Relaxed structures: CsNa2Bi

One point defect at a time was put into CsNa2Bi: Na vacancy; Cs vacancy; Bi vacancy. The perfect cell has 32 atoms. Its lattice was held, and the atoms relaxed.

A neutral Na vacancy in CsNa2Bi (Pmmn), 32-atom cell, relaxed in r2SCAN:
31
Lattice="-11.0045 0 0 5.5022 7.7257 7.7507 -5.5022 7.7257 -7.7507" pbc="T T T"
Cs -11.004 7.646 -7.172
Cs -5.502 7.655 -7.021
Na -13.729 9.96 -4.811
Na -8.28 9.96 -4.811
Na -13.761 5.484 -4.709
Na -8.248 5.484 -4.709
Na -5.502 9.403 -3.165
Na -11.004 6.111 -3.088
Na -5.502 6.107 -3.089
Na -11.004 9.401 -3.095
Bi -8.239 7.764 -2.429
Bi -2.766 7.764 -2.429
Cs -8.113 3.908 -0.705
Cs -2.891 3.908 -0.705
Cs -8.213 11.626 -0.718
Cs -2.791 11.626 -0.718
Cs 0 7.688 0.596
Cs -5.502 7.717 0.742
Bi 0 3.758 2.118
Bi -5.502 3.926 2.401
Bi 0 11.477 2.43
Bi -5.502 11.595 2.363
Na -8.232 9.946 3.13
Na -2.772 9.946 3.13
Na -2.305 5.557 3.371
Na 2.305 5.557 3.371
Na -5.502 6.186 4.577
Na 0 8.856 4.564
Na -5.502 9.546 4.866
Bi -2.868 7.804 5.505
Bi 2.868 7.804 5.505

A neutral Na vacancy in CsNa2Bi (Pmmn), 32-atom cell, relaxed in PBEsol:
31
Lattice="-10.9557 0 0 5.4778 7.5287 7.7423 -5.4778 7.5287 -7.7423" pbc="T T T"
Cs -10.956 7.456 -7.18
Cs -5.478 7.442 -7.033
Na -13.668 9.663 -4.843
Na -8.244 9.663 -4.843
Na -13.699 5.379 -4.721
Na -8.213 5.379 -4.721
Na -5.478 9.224 -3.163
Na -10.956 5.928 -3.068
Na -5.478 5.918 -3.08
Na -10.956 9.218 -3.082
Bi -8.198 7.58 -2.369
Bi -2.758 7.58 -2.369
Cs -8.071 3.822 -0.685
Cs -2.884 3.822 -0.685
Cs -8.182 11.323 -0.674
Cs -2.774 11.323 -0.674
Cs 0 7.496 0.552
Cs -5.478 7.524 0.696
Bi 0 3.668 2.023
Bi -5.478 3.832 2.317
Bi -5.478 11.289 2.308
Bi 0 11.164 2.363
Na -8.186 9.644 3.129
Na -2.77 9.644 3.129
Na -2.274 5.431 3.377
Na 2.274 5.431 3.377
Na -5.478 6.012 4.57
Na 0 8.612 4.566
Na -5.478 9.356 4.914
Bi -2.857 7.599 5.586
Bi 2.857 7.599 5.586

A neutral Cs vacancy in CsNa2Bi (Pmmn), 32-atom cell, relaxed in r2SCAN:
{"group": "Imm2", "cell": {"a": 11.004, "b": 15.451, "c": 15.501}, "sites": [["Bi", "4c", 0.2468, 0.5, 0.3385], ["Bi", "4c", 0.2494, 0.5, 0.8537], ["Bi", "4d", 0, 0.2502, 0.1549], ["Bi", "4d", 0, 0.2548, 0.6543], ["Cs", "2a", 0, 0, 0.5507], ["Cs", "2b", 0, 0.5, 0.0503], ["Cs", "2b", 0, 0.5, 0.5394], ["Cs", "8e", 0.2449, 0.2446, 0.9552], ["Na", "4d", 0, 0.1048, 0.8097], ["Na", "4d", 0, 0.1051, 0.3043], ["Na", "4d", 0, 0.3936, 0.3], ["Na", "4d", 0, 0.3948, 0.8046], ["Na", "8e", 0.2432, 0.1344, 0.193], ["Na", "8e", 0.2475, 0.1494, 0.696]]}

A neutral Cs vacancy in CsNa2Bi (Pmmn), 32-atom cell, relaxed in PBEsol:
{"group": "Imm2", "cell": {"a": 10.956, "b": 15.057, "c": 15.485}, "sites": [["Bi", "4c", 0.2469, 0.5, 0.3442], ["Bi", "4c", 0.2496, 0.5, 0.8574], ["Bi", "4d", 0, 0.2505, 0.15], ["Bi", "4d", 0, 0.2546, 0.649], ["Cs", "2a", 0, 0, 0.5482], ["Cs", "2b", 0, 0.5, 0.0477], ["Cs", "2b", 0, 0.5, 0.5379], ["Cs", "8e", 0.2446, 0.2447, 0.9574], ["Na", "4d", 0, 0.1073, 0.8098], ["Na", "4d", 0, 0.1085, 0.3061], ["Na", "4d", 0, 0.391, 0.3011], ["Na", "4d", 0, 0.3923, 0.8046], ["Na", "8e", 0.2429, 0.1323, 0.1922], ["Na", "8e", 0.2477, 0.1466, 0.6953]]}

A neutral Bi vacancy in CsNa2Bi (Pmmn), 32-atom cell, relaxed in r2SCAN:
{"group": "Imm2", "cell": {"a": 11.004, "b": 15.451, "c": 15.501}, "sites": [["Bi", "2a", 0, 0, 0.1622], ["Bi", "2a", 0, 0, 0.6471], ["Bi", "2b", 0, 0.5, 0.6571], ["Bi", "8e", 0.2495, 0.246, 0.848], ["Cs", "4c", 0.2271, 0, 0.4409], ["Cs", "4c", 0.2456, 0, 0.9621], ["Cs", "4d", 0, 0.241, 0.0418], ["Cs", "4d", 0, 0.2536, 0.5446], ["Na", "4d", 0, 0.1425, 0.8012], ["Na", "4d", 0, 0.158, 0.2976], ["Na", "4d", 0, 0.3555, 0.8071], ["Na", "4d", 0, 0.3704, 0.3101], ["Na", "8e", 0.2455, 0.1075, 0.6964], ["Na", "8e", 0.2479, 0.3931, 0.6994]]}

A neutral Bi vacancy in CsNa2Bi (Pmmn), 32-atom cell, relaxed in PBEsol:
{"group": "Imm2", "cell": {"a": 10.956, "b": 15.057, "c": 15.485}, "sites": [["Bi", "2a", 0, 0, 0.1551], ["Bi", "2a", 0, 0, 0.6429], ["Bi", "2b", 0, 0.5, 0.6512], ["Bi", "8e", 0.2494, 0.2468, 0.8532], ["Cs", "4c", 0.2297, 0, 0.4438], ["Cs", "4c", 0.2477, 0, 0.963], ["Cs", "4d", 0, 0.2413, 0.0402], ["Cs", "4d", 0, 0.2532, 0.5425], ["Na", "4d", 0, 0.1394, 0.8032], ["Na", "4d", 0, 0.1543, 0.2986], ["Na", "4d", 0, 0.3578, 0.8067], ["Na", "4d", 0, 0.3718, 0.3102], ["Na", "8e", 0.2453, 0.1106, 0.6958], ["Na", "8e", 0.2479, 0.3907, 0.6978]]}
